Relaxed structures: Sr5Pd2Ag

One point defect at a time was put into Sr5Pd2Ag: Sr vacancy (4-fold site); Ag vacancy; N interstitial. The perfect cell has 32 atoms. Its lattice was held, and the atoms relaxed.

Sr5Pd2Ag (Fmmm), relaxed in r2SCAN:
{"group": "Fmmm", "cell": {"a": 11.657, "b": 11.657, "c": 15.551}, "sites": [["Ag", "8f", 0.25, 0.25, 0.25], ["Pd", "8g", 0.1218, 0, 0], ["Pd", "8h", 0, 0.1217, 0.5], ["Sr", "8e", 0.25, 0.25, 0], ["Sr", "16m", 0, 0.1691, 0.1362], ["Sr", "16n", 0.1691, 0, 0.3638]]}

Sr5Pd2Ag (started in Fmmm), relaxed in PBEsol (doubtful: it relaxed to a cell whose proportions differ from the given one's by over 8%):
{"group": "I4/mcm", "cell": {"a": 8.146, "c": 15.169}, "sites": [["Ag", "4a", 0, 0, 0.25], ["Pd", "8h", 0.1229, 0.3771, 0], ["Sr", "4c", 0, 0, 0], ["Sr", "16l", 0.1685, 0.3315, 0.3637]]}

Sr5Pd2Ag (started in Fmmm), relaxed in r2SCAN+D3(BJ)-ATM:
{"group": "I4/mcm", "cell": {"a": 8.192, "c": 15.427}, "sites": [["Ag", "4a", 0, 0, 0.25], ["Pd", "8h", 0.1223, 0.3777, 0], ["Sr", "4c", 0, 0, 0], ["Sr", "16l", 0.1689, 0.3311, 0.3631]]}

A neutral Sr vacancy (4-fold site) in Sr5Pd2Ag (Fmmm), 32-atom cell, relaxed in r2SCAN:
{"group": "C2/m", "cell": {"a": 11.657, "b": 15.551, "c": 11.657, "beta": 90.0}, "sites": [["Ag", "4g", 0, 0.2635, 0], ["Ag", "4h", 0, 0.248, 0.5], ["Pd", "4i", 0.1284, 0.5, 0.7495], ["Pd", "4i", 0.1334, 0, 0.265], ["Pd", "4i", 0.2322, 0.5, 0.1355], ["Pd", "4i", 0.2479, 0.5, 0.3732], ["Sr", "2b", 0, 0.5, 0], ["Sr", "2c", 0, 0, 0.5], ["Sr", "2d", 0, 0.5, 0.5], ["Sr", "8j", 0.0767, 0.3611, 0.2511], ["Sr", "8j", 0.079, 0.127, 0.7664], ["Sr", "8j", 0.2333, 0.1282, 0.0757], ["Sr", "8j", 0.25, 0.1375, 0.4196]]}

A neutral Sr vacancy (4-fold site) in Sr5Pd2Ag (Fmmm), 32-atom cell, relaxed in PBEsol (doubtful: it relaxed to a cell whose proportions differ from the given one's by over 8%):
{"group": "C2/m", "cell": {"a": 11.52, "b": 15.169, "c": 11.52, "beta": 90.0}, "sites": [["Ag", "4g", 0, 0.2648, 0], ["Ag", "4h", 0, 0.2472, 0.5], ["Pd", "4i", 0.1274, 0.5, 0.75], ["Pd", "4i", 0.1324, 0, 0.2645], ["Pd", "4i", 0.233, 0.5, 0.1347], ["Pd", "4i", 0.2485, 0.5, 0.3744], ["Sr", "2b", 0, 0.5, 0], ["Sr", "2c", 0, 0, 0.5], ["Sr", "2d", 0, 0.5, 0.5], ["Sr", "8j", 0.0778, 0.3611, 0.2517], ["Sr", "8j", 0.0789, 0.1277, 0.7662], ["Sr", "8j", 0.2334, 0.1286, 0.0757], ["Sr", "8j", 0.2495, 0.3622, 0.5814]]}

A neutral Ag vacancy in Sr5Pd2Ag (Fmmm), 32-atom cell, relaxed in r2SCAN:
{"group": "C222", "cell": {"a": 11.657, "b": 15.551, "c": 11.657}, "sites": [["Ag", "2a", 0, 0, 0], ["Ag", "2c", 0, 0.5, 0.5], ["Ag", "2d", 0, 0, 0.5], ["Pd", "4k", 0.25, 0.25, 0.6276], ["Pd", "4k", 0.25, 0.25, 0.8733], ["Pd", "8l", 0.1271, 0.2503, 0.249], ["Sr", "4g", 0, 0.2481, 0], ["Sr", "4h", 0, 0.2448, 0.5], ["Sr", "8l", 0.0821, 0.3841, 0.744], ["Sr", "8l", 0.0824, 0.1126, 0.7515], ["Sr", "8l", 0.2459, 0.1148, 0.0831], ["Sr", "8l", 0.2467, 0.3864, 0.4186]]}

A neutral Ag vacancy in Sr5Pd2Ag (Fmmm), 32-atom cell, relaxed in PBEsol (doubtful: it relaxed to a cell whose proportions differ from the given one's by over 8%):
{"group": "C222", "cell": {"a": 11.52, "b": 15.169, "c": 11.52}, "sites": [["Ag", "2a", 0, 0, 0], ["Ag", "2c", 0, 0.5, 0.5], ["Ag", "2d", 0, 0, 0.5], ["Pd", "4k", 0.25, 0.25, 0.6265], ["Pd", "4k", 0.25, 0.25, 0.8743], ["Pd", "8l", 0.1261, 0.2502, 0.2491], ["Sr", "4g", 0, 0.2472, 0], ["Sr", "4h", 0, 0.2455, 0.5], ["Sr", "8l", 0.0826, 0.3842, 0.745], ["Sr", "8l", 0.0828, 0.1125, 0.7509], ["Sr", "8l", 0.2468, 0.1147, 0.0836], ["Sr", "8l", 0.2472, 0.3865, 0.4182]]}

A neutral N interstitial in Sr5Pd2Ag (Fmmm), 32-atom cell, relaxed in r2SCAN:
{"group": "Amm2", "cell": {"a": 11.657, "b": 11.657, "c": 15.551}, "sites": [["Ag", "8f", 0.2427, 0.2429, 0.9998], ["N", "2b", 0.5, 0, 0.5007], ["Pd", "4c", 0.1215, 0, 0.2482], ["Pd", "4c", 0.3779, 0, 0.7575], ["Pd", "4d", 0, 0.1227, 0.7488], ["Pd", "4e", 0.5, 0.1209, 0.2447], ["Sr", "4c", 0.1681, 0, 0.885], ["Sr", "4c", 0.1702, 0, 0.6148], ["Sr", "4c", 0.3311, 0, 0.1118], ["Sr", "4c", 0.3471, 0, 0.3979], ["Sr", "4d", 0, 0.1684, 0.3856], ["Sr", "4d", 0, 0.1688, 0.1144], ["Sr", "4e", 0.5, 0.153, 0.6034], ["Sr", "4e", 0.5, 0.1705, 0.8878], ["Sr", "8f", 0.2544, 0.2467, 0.2501]]}

A neutral N interstitial in Sr5Pd2Ag (Fmmm), 32-atom cell, relaxed in PBEsol (doubtful: it relaxed to a cell whose proportions differ from the given one's by over 8%):
{"group": "Amm2", "cell": {"a": 11.52, "b": 11.52, "c": 15.169}, "sites": [["Ag", "8f", 0.2428, 0.2433, 0.9998], ["N", "2b", 0.5, 0, 0.5004], ["Pd", "4c", 0.1226, 0, 0.2483], ["Pd", "4c", 0.377, 0, 0.7588], ["Pd", "4d", 0, 0.1234, 0.7483], ["Pd", "4e", 0.5, 0.1222, 0.2438], ["Sr", "4c", 0.1672, 0, 0.8855], ["Sr", "4c", 0.1707, 0, 0.6139], ["Sr", "4c", 0.3314, 0, 0.1115], ["Sr", "4c", 0.3466, 0, 0.3961], ["Sr", "4d", 0, 0.1682, 0.3856], ["Sr", "4d", 0, 0.1682, 0.1142], ["Sr", "4e", 0.5, 0.1532, 0.6048], ["Sr", "4e", 0.5, 0.1711, 0.8889], ["Sr", "8f", 0.2538, 0.2474, 0.2501]]}

A neutral N interstitial in Sr5Pd2Ag (Fmmm), 32-atom cell, relaxed in r2SCAN+D3(BJ)-ATM:
{"group": "Amm2", "cell": {"a": 11.585, "b": 11.585, "c": 15.427}, "sites": [["Ag", "8f", 0.2429, 0.2432, 0.9998], ["N", "2b", 0.5, 0, 0.5006], ["Pd", "4c", 0.1222, 0, 0.2483], ["Pd", "4c", 0.3776, 0, 0.7579], ["Pd", "4d", 0, 0.1229, 0.7485], ["Pd", "4e", 0.5, 0.1217, 0.2445], ["Sr", "4c", 0.1678, 0, 0.8857], ["Sr", "4c", 0.1707, 0, 0.6136], ["Sr", "4c", 0.3312, 0, 0.1112], ["Sr", "4c", 0.3464, 0, 0.3973], ["Sr", "4d", 0, 0.1682, 0.3862], ["Sr", "4d", 0, 0.1687, 0.1137], ["Sr", "4e", 0.5, 0.1536, 0.6039], ["Sr", "4e", 0.5, 0.1712, 0.8889], ["Sr", "8f", 0.2539, 0.2471, 0.2501]]}
